Relaxed structures: Ta2PdS6

In Ta2PdS6, one S atom in 18 (site 1 of 3) was replaced by P or Sb. All runs used one cell of 27 atoms, in which the atoms and the lattice relaxed.

P substituting for S (site 1 of 3) in Ta2PdS6 (C2/m), 1 in 18, relaxed in PBE+D3(BJ) (VASP):
27
Lattice="-5.7288 -4.8559 -0.0715 -5.7288 4.8559 -0.0715 4.2388 0 -8.9615" pbc="T T T"
Pd -1.501 -1.624 -9.028
Pd -1.501 1.624 -9.028
S 0.536 -1.601 -7.882
S -5.18 0 -7.95
S 0.536 1.601 -7.882
S -8.164 0 -6.981
S -2.431 -1.611 -6.87
S -2.431 1.611 -6.87
Ta -6.345 -1.615 -6.496
Ta -6.345 1.615 -6.496
Ta -0.61 0 -6.384
S -5.209 -3.234 -4.935
P -5.361 0 -4.859
S -5.209 3.234 -4.935
S -7.639 -1.571 -4.245
S -2.031 0 -4.19
S -7.639 1.571 -4.245
Ta -0.875 -1.614 -2.658
Ta -0.875 1.614 -2.658
Ta -6.601 0 -2.612
S -4.785 -1.622 -2.213
S 0.942 0 -2.18
S -4.785 1.622 -2.213
S -7.772 -1.66 -1.223
S -2.02 0 -1.183
S -7.772 1.66 -1.223
Pd 0.006 0 -0.023

Sb substituting for S (site 1 of 3) in Ta2PdS6 (C2/m), 1 in 18, relaxed in PBE+D3(BJ) (VASP):
27
Lattice="-5.9416 -4.8547 -0.1257 -5.9416 4.8547 -0.1257 4.307 0 -8.7588" pbc="T T T"
Pd -7.579 0 -8.928
S 0.38 -1.631 -7.774
S 0.38 1.631 -7.774
S -5.54 0 -7.717
S -2.61 -1.575 -6.798
S -8.574 0 -6.798
S -2.61 1.575 -6.798
Ta -0.854 -3.18 -6.287
Ta -0.748 0 -6.331
Ta -0.854 3.18 -6.287
S -5.509 -3.24 -4.929
Sb -4.792 0 -4.926
S -5.509 3.24 -4.929
S -2.092 -3.22 -4.084
S -1.981 0 -4.06
S -2.092 3.22 -4.084
Ta -6.968 0 -2.732
Ta -0.886 -1.612 -2.563
Ta -0.886 1.612 -2.563
S -5.041 -1.562 -2.383
S -5.041 1.562 -2.383
S 0.946 0 -2.069
S -8.035 -1.627 -1.249
S -8.035 1.627 -1.249
S -2.039 0 -1.091
Pd -5.96 -1.588 -0.175
Pd -5.96 1.588 -0.175
